Sr3Pt2O7 (C2/m)

Sr3Pt2O7 was modelled from Sr3Ir2O7 (C2/m) by replacing Ir by Pt.

Method
Structure relaxed by PBEsol in the program VASP. Relaxed separately: the machine-learned potential MACE-MPA-0.

Computing times, on virtual CPUs of a shared server
Method | k-points | One run
PBEsol (VASP) | 9×9×3 | 3.1 min on 4 CPUs
r2SCAN (VASP) | 9×9×3 | 2.6 min on 12 CPUs
MACE-MPA-0 | n/a | under 1 s on 1 CPU
One run is the wall time to compute the 12-atom cell from scratch, at fixed geometry with those k-points, plus any analysis of its bands, orbitals and charges, which differs between methods.

A machine-learned potential finds that this structure, once disturbed, distorts and gains at least 64 meV per atom. The density of states is a broadened average over interpolated bands, and can be 20% or more from the value at the Fermi level itself.

Structure
The crystal is monoclinic, C2/m (No. 12), with a = 5.449 Å, b = 5.733 Å, c = 10.636 Å, β = 104.3°. Its sites are O 4i (0.193, 0, 0.3941), 2a (0, 0, 0), 8j (0.392, 0.214, 0.1954); Sr 2b (0, 1/2, 0), 4i (0.303, 0, 0.6285); Pt 4i (0.097, 0, 0.1992).

Stability
At 0 K, MACE-MPA-0 finds it unstable, with imaginary vibration at the zone centre (down to 116i cm⁻¹).

Properties
Formation energy (eV/atom): PBEsol gives −1.753, MACE-MPA-0 gives −1.777
Volume per atom (Å³): PBEsol gives 13.42, MACE-MPA-0 gives 14.04
Bulk modulus (GPa): MACE-MPA-0 gives 122
Density of states within 0.4 eV of E_F (states/eV per atom): PBEsol gives 0.23

It has no band gap in PBEsol, and the states at the Fermi level are mainly Pt d and O p.